Relaxed structures: MgHg2S3

In MgHg2S3, one Hg atom in 10 was replaced by Ga or In. All runs used one cell of 30 atoms, in which the atoms and the lattice relaxed.

MgHg2S3 (Imm2), relaxed in LDA (SIESTA):
{"group": "Imm2", "cell": {"a": 4.13, "b": 12.196, "c": 5.689}, "sites": [["Hg", "4d", 0, 0.3369, 0.0013], ["Mg", "2a", 0, 0, 0.0018], ["S", "2b", 0, 0.5, 0.275], ["S", "4d", 0, 0.1633, 0.2474]]}

Ga substituting for Hg in MgHg2S3 (Imm2), 1 in 10, relaxed in r2SCAN (our DFT code):
30
Lattice="-6.2245 -6.1732 -2.8895 -6.226 6.1773 -2.895 8.2972 0.0015 -5.7776" pbc="T T T"
Mg -4.142 0.03 -11.508
S -2.027 0.003 -10.271
Hg -2.039 -2.072 -8.747
Hg -2.113 2.039 -8.699
Hg 2.048 2.003 -8.668
S -4.367 2.016 -7.32
S 0.015 -5.973 -7.202
S -4.104 -1.952 -7.219
S 4.203 -1.968 -7.163
S -0.056 1.967 -7.184
S 4.17 1.961 -7.219
S 0.016 -2.197 -7.059
Hg -4.117 -4.112 -5.865
Ga -0.001 -4.13 -5.789
Mg -0.019 -0.051 -5.788
Mg -8.271 0.002 -5.846
Mg -4.226 0.035 -5.812
Hg -4.266 4.203 -5.775
Mg 4.184 0.031 -5.738
Hg 0.001 4.084 -5.736
S -2.121 0.042 -4.55
S -6.262 -0.049 -4.458
S 2.069 0 -4.511
S -1.879 -4.175 -4.443
S -2.138 4.173 -4.354
S -6.152 -4.202 -4.309
S -6.306 4.193 -4.245
Hg -2.069 -1.96 -2.972
Hg -6.169 -2.078 -2.881
Hg -2.018 2.05 -2.908

Ga substituting for Hg in MgHg2S3 (Imm2), 1 in 10, relaxed in PBEsol (our DFT code):
30
Lattice="-6.193 -6.1349 -2.8678 -6.1929 6.1358 -2.8701 8.2551 0.0012 -5.7332" pbc="T T T"
Mg -4.112 0.02 -11.425
S -2.019 -0.01 -10.162
Hg -2.036 -2.07 -8.655
Hg -2.096 2.02 -8.631
Hg 2.029 1.993 -8.589
S -4.323 2.012 -7.264
S -4.091 -1.957 -7.162
S 4.145 1.964 -7.175
S 0.016 -5.946 -7.147
S 4.181 -1.977 -7.13
S -0.058 1.994 -7.127
S 0.018 -2.172 -7.032
Hg -4.091 -4.099 -5.815
Mg -8.234 -0.005 -5.793
Mg -4.204 0.03 -5.755
Ga 0.001 -4.094 -5.747
Mg -0.016 -0.033 -5.747
Mg 4.162 0.023 -5.71
Hg -0.003 4.1 -5.692
Hg -4.231 4.156 -5.739
S -2.105 0.034 -4.494
S 2.064 -0.005 -4.463
S -1.883 -4.135 -4.408
S -6.233 -0.045 -4.397
S -6.124 -4.168 -4.291
S -2.127 4.13 -4.323
S -6.259 4.146 -4.228
Hg -6.142 -2.075 -2.862
Hg -2.049 -1.963 -2.945
Hg -2.013 2.029 -2.884

Ga substituting for Hg in MgHg2S3 (Imm2), 1 in 10, relaxed in LDA (SIESTA):
30
Lattice="-6.1922 -6.0893 -2.8358 -6.1908 6.0877 -2.8355 8.2564 0.0008 -5.6736" pbc="T T T"
Mg -4.104 0.007 -11.311
S -2.02 -0.011 -10.057
Hg -2.028 -2.054 -8.553
Hg 2.111 -2.056 -8.461
Hg 2.034 1.943 -8.484
Hg -2.127 1.982 -8.5
S -4.317 2.006 -7.156
S 0.021 -5.9 -7.095
S 4.199 -1.989 -7.057
S -4.089 -1.943 -7.091
S 4.157 1.946 -7.112
S -0.052 2.011 -7.057
S 0.011 -2.133 -6.97
Hg -4.072 -4.084 -5.753
Ga 0 -4.058 -5.678
Mg -8.243 -0.02 -5.726
Mg -4.204 0.022 -5.673
Mg -0.012 -0.001 -5.695
Mg 4.169 0.006 -5.665
Hg -4.248 4.141 -5.657
Hg 0.001 4.114 -5.631
S -2.097 0.045 -4.458
S -1.899 -4.106 -4.354
S -6.241 -0.063 -4.355
S 2.07 -0.013 -4.439
S -2.125 4.088 -4.287
S -6.105 -4.129 -4.245
S -6.269 4.093 -4.175
Hg -2.048 -1.948 -2.926
Hg -1.987 2.006 -2.833

In substituting for Hg in MgHg2S3 (Imm2), 1 in 10, relaxed in r2SCAN (our DFT code):
30
Lattice="-6.2457 -6.2095 -2.9116 -6.247 6.2114 -2.9126 8.3279 -0.0005 -5.8229" pbc="T T T"
Mg -4.151 0.001 -11.637
S -2.065 -0.004 -10.341
Hg -2.103 -2.075 -8.812
Hg -2.058 2.047 -8.788
S 0.007 -6.146 -7.354
S -4.228 2.02 -7.283
S 4.177 1.977 -7.255
S 0.009 -2.07 -7.213
S -4.139 -1.977 -7.249
S 4.183 -1.994 -7.237
S -0.016 1.99 -7.247
Hg -4.193 -4.152 -5.9
In -0.003 -4.15 -5.831
Mg -8.319 -0.008 -5.84
Mg -4.191 0.013 -5.825
Mg -0.006 -0.012 -5.829
Mg 4.169 0.003 -5.817
Hg 0.001 4.087 -5.786
Hg -4.214 4.229 -5.807
S -6.261 -0.016 -4.508
S -2.095 0.026 -4.548
S 2.08 -0.002 -4.532
S -2.031 -4.199 -4.375
S -6.223 -4.229 -4.338
S -6.282 4.202 -4.304
S -2.109 4.208 -4.349
Hg -6.187 -2.068 -2.965
Hg -2.079 -1.967 -2.941
Hg -6.244 2.025 -2.924
Hg -2.065 2.057 -2.936

In substituting for Hg in MgHg2S3 (Imm2), 1 in 10, relaxed in PBEsol (our DFT code):
30
Lattice="-6.2133 -6.1703 -2.8873 -6.2135 6.1703 -2.887 8.2849 -0.0003 -5.775" pbc="T T T"
S -2.056 -0.008 -10.232
Hg -2.093 -2.064 -8.724
Hg -2.05 2.032 -8.709
S -4.123 -1.982 -7.196
S 0.008 -2.049 -7.178
S 4.162 -2 -7.194
S -4.187 2.016 -7.222
S -0.014 2.005 -7.192
S 4.155 1.982 -7.208
Hg -4.164 -4.132 -5.845
In -0.003 -4.117 -5.783
Mg -12.408 -0.002 -5.773
Mg -8.278 -0.015 -5.785
Mg -4.168 0.005 -5.768
Mg -0.004 0.001 -5.78
Mg 4.145 0 -5.781
Hg -4.185 4.186 -5.764
Hg -0.001 4.089 -5.743
S -2.081 0.02 -4.487
S 2.073 -0.006 -4.477
S -6.23 -0.013 -4.447
S 6.221 0.051 -4.405
S -6.195 -4.187 -4.316
S -2.036 -4.161 -4.34
S -6.239 4.157 -4.282
S -2.095 4.165 -4.321
Hg -6.162 -2.059 -2.934
Hg -2.062 -1.971 -2.913
Hg -6.217 2.014 -2.892
Hg -2.057 2.039 -2.911

In substituting for Hg in MgHg2S3 (Imm2), 1 in 10, relaxed in LDA (SIESTA):
30
Lattice="-6.2176 -6.1224 -2.8568 -6.2174 6.1197 -2.8516 8.2899 -0.0023 -5.7082" pbc="T T T"
S -2.07 -0.013 -10.129
Hg -2.095 -2.039 -8.606
Hg -2.072 1.986 -8.579
Hg 2.078 1.962 -8.543
S -4.132 -1.981 -7.114
S 0.003 -2.006 -7.118
S 4.17 -2.01 -7.118
S -4.176 2.004 -7.118
S -0.01 2.022 -7.117
S 4.168 1.968 -7.128
Hg -4.155 -4.129 -5.767
In -0.004 -4.073 -5.706
Mg -8.293 -0.029 -5.711
Mg -4.167 -0.008 -5.691
Mg -0.001 0.033 -5.724
Mg 4.15 -0.017 -5.728
Hg 0.003 4.11 -5.674
Hg -4.194 4.165 -5.682
S 2.076 -0.014 -4.45
S -6.236 -0.019 -4.411
S -2.074 0.016 -4.45
S 6.225 0.055 -4.381
S -6.2 -4.147 -4.276
S -2.06 -4.129 -4.281
S -2.094 4.122 -4.278
S -6.244 4.097 -4.233
Hg -6.171 -2.036 -2.876
Hg -2.06 -1.957 -2.875
Hg -2.048 2.007 -2.871
Mg -6.202 6.107 -2.869
